Crystal record: RhZn2Al6 (P-62m)

RhZn2Al6 was built from NiZn2Al6 (P-62m) by replacing Ni by Rh.

Structure relaxed by r2SCAN in a DFT program. Relaxed separately: the hybrid HSE06.

Computing times, on virtual CPUs of a shared AMD EPYC server
Method | k-points | One run
r2SCAN | 5×5×9 | 28 s on 1 CPU
r2SCAN+rVV10 | 5×5×9 | 15 s on 1 CPU
HISS | 5×5×9 | 44 s on 4 CPUs
HSE06 | 5×5×9 | 44 s on 4 CPUs
PBEsol+DMFT (w2dynamics) | 12×6×6 | not given
One run is the wall time to compute the 9-atom cell from scratch, at fixed geometry with those k-points, plus any analysis of its bands, orbitals and charges, which differs between methods. DMFT's k-points and times are for primitive cells, which can have fewer atoms, and one run covers its bands and all the iterations of its loop.

The resistivity is only the part that phonons cause in a perfect, ordered crystal, by the Boltzmann equation with harmonic phonons and no thermal expansion. In tests, half of 74 compounds measured 1.1 to 2 times r2SCAN's value, or 1.2 to 2.1 times PBEsol's, in part from their defects. A quarter measured more, carbides often several times as much, and a few about a third less than was computed. The mean over directions is the inverse of the mean conductivity, and is near a polycrystal's value. HSE06 tends to make a metal's bands too wide and its moments too large, so a GGA is often nearer to measurement.

The crystal is hexagonal (P-62m). Its primitive cell in JSON:
{"lattice_angstrom": [[7.1218, 0.0, 0.0], [-3.5609, 6.1677, 0.0], [0.0, 0.0, 3.1178]], "species": ["Al", "Al", "Al", "Al", "Al", "Al", "Rh", "Zn", "Zn"], "fractional": [[0.0, 0.6307, 0.0], [0.6307, 0.0, 0.0], [0.3693, 0.3693, 0.0], [0.0, 0.2834, 0.5], [0.2834, 0.0, 0.5], [0.7166, 0.7166, 0.5], [0.0, 0.0, 0.0], [0.6667, 0.3333, 0.5], [0.3333, 0.6667, 0.5]]}

Property | Method and value
Formation energy (eV/atom) | r2SCAN gives −0.247, HSE06 gives −0.287
Volume per atom (Å³) | r2SCAN gives 15.22, HSE06 gives 15.55
Resistivity from phonons at 300 K (mean over directions), in μΩ cm | r2SCAN gives 17.6
Bulk modulus (GPa) | HSE06 gives 90

It has no band gap in r2SCAN, and the states at the Fermi level are mainly Al p and Al s. It has none in HISS or HSE06 either. Dynamical mean-field theory (PBEsol+DMFT in w2dynamics; U = 4.5 eV and J = 0.67 eV on Rh d) describes the paramagnet at 600 K. Such results depend on U and J. The paramagnet is a Fermi liquid. It has a mass enhancement of 1.0 and no large unscreened d moment.

At 0 K, r2SCAN finds no imaginary vibration in a supercell of 144 atoms.